Computed properties of La2BiTe (R-3m)

The starting structure is a calculated one from the Alexandria database (agm001949060).

We optimised the atoms and lattice with plane-wave r2SCAN in our DFT code, keeping the symmetry. We then ran the hybrid HSE06 (our DFT code) on the result. For comparison we relaxed it with PBEsol (our DFT code) and the machine-learned potential MACE-MPA-0.

Computing times, on virtual CPUs of a shared AMD EPYC server
Method | k-points | One run
r2SCAN (our DFT code) | 9×9×9 | 58 s on 1 CPU
r2SCAN (VASP) | 9×9×9 | not given
PBEsol (our DFT code) | 9×9×9 | 37 s on 1 CPU
MVS (VASP) | 9×9×9 | not given
r2SCAN+D4 (our DFT code) | 9×9×9 | 50 s on 1 CPU
HSE06 (our DFT code) | 9×9×9 | 2.2 min on 8 CPUs
MACE-MPA-0 | n/a | under 1 s on 1 CPU
One run is the wall time to compute the 4-atom cell from scratch, at fixed geometry with those k-points, plus any analysis of its bands, orbitals and charges, which differs between methods.

The Fermi velocity is from interpolated bands, which at times puts it 10 to 20% too low. HSE06 tends to make a metal's bands too wide and its moments too large, so a GGA is often nearer to measurement. The density of states is a broadened average over interpolated bands, and can be 20% or more from the value at the Fermi level itself.

The crystal is trigonal (R-3m). Its primitive cell in POSCAR format:
La2BiTe
1.0
-4.6612 0 0
2.3306 4.0367 0
2.3306 -1.3456 -7.5742
Te La Bi
1 2 1
Direct
0 0.5 0.5
0.4985 0.7493 0.2478
0.5015 0.2507 0.7522
0 0 0

Property | Method and value
Formation energy (eV/atom) | r2SCAN gives −1.596, PBEsol gives −1.349, MACE-MPA-0 gives −1.369
Volume per atom (Å³) | r2SCAN gives 35.63, PBEsol gives 33.97, MACE-MPA-0 gives 35.62
Bulk modulus (GPa) | PBEsol gives 57, MACE-MPA-0 gives 49
Density of states at E_F (states/eV per atom) | r2SCAN gives 0.48, HSE06 gives 0.39, PBEsol gives 0.49
Shear modulus (GPa) | PBEsol gives 29, MACE-MPA-0 gives 24
Debye temperature from elasticity (K) | PBEsol gives 201, MACE-MPA-0 gives 185
Highest phonon at Γ (cm⁻¹) | PBEsol gives 141, MACE-MPA-0 gives 120
Mean Fermi velocity (10⁵ m/s) | r2SCAN gives 5.6, HSE06 gives 7.1, PBEsol gives 5.4

It has no band gap in r2SCAN. It has none in HSE06 either.

At 0 K, PBEsol finds no imaginary vibration at the zone centre.